Relaxed structures: Ge2ZrSiO6

In Ge2ZrSiO6, every Ge atom was replaced by Sn or Pb. Each began in the structure of Ge2ZrSiO6, and the atoms and the lattice relaxed within its symmetry.

Sn2ZrSiO6 (Amm2), relaxed in PBE (VASP):
{"group": "Amm2", "cell": {"a": 7.156, "b": 5.967, "c": 6.466}, "sites": [["O", "4c", 0.2123, 0, 0.5763], ["O", "4d", 0, 0.2371, 0.3316], ["O", "4e", 0.5, 0.2418, 0.7954], ["Si", "2a", 0, 0, 0.4592], ["Sn", "4c", 0.2328, 0, 0.928], ["Zr", "2b", 0.5, 0, 0.4923]]}

Pb2ZrSiO6 (Amm2), relaxed in PBE (VASP):
{"group": "Amm2", "cell": {"a": 7.254, "b": 6.014, "c": 6.361}, "sites": [["O", "4c", 0.2132, 0, 0.5654], ["O", "4d", 0, 0.231, 0.3184], ["O", "4e", 0.5, 0.2455, 0.7939], ["Pb", "4c", 0.2324, 0, 0.951], ["Si", "2a", 0, 0, 0.4552], ["Zr", "2b", 0.5, 0, 0.5013]]}

Sn2ZrSiO6 (Amm2), held on the lattice of Ge2ZrSiO6, relaxed in r2SCAN (VASP):
{"group": "Amm2", "cell": {"a": 7.051, "b": 5.688, "c": 6.353}, "sites": [["O", "4c", 0.2115, 0, 0.5775], ["O", "4d", 0, 0.2436, 0.3302], ["O", "4e", 0.5, 0.2376, 0.7883], ["Si", "2a", 0, 0, 0.4615], ["Sn", "4c", 0.2342, 0, 0.9316], ["Zr", "2b", 0.5, 0, 0.4972]]}

Sn2ZrSiO6 (Amm2), held on the lattice of Ge2ZrSiO6, relaxed in PBE (VASP):
{"group": "Amm2", "cell": {"a": 7.099, "b": 5.747, "c": 6.466}, "sites": [["O", "4c", 0.2123, 0, 0.5762], ["O", "4d", 0, 0.2419, 0.3292], ["O", "4e", 0.5, 0.2411, 0.7899], ["Si", "2a", 0, 0, 0.4613], ["Sn", "4c", 0.2347, 0, 0.9325], ["Zr", "2b", 0.5, 0, 0.4973]]}
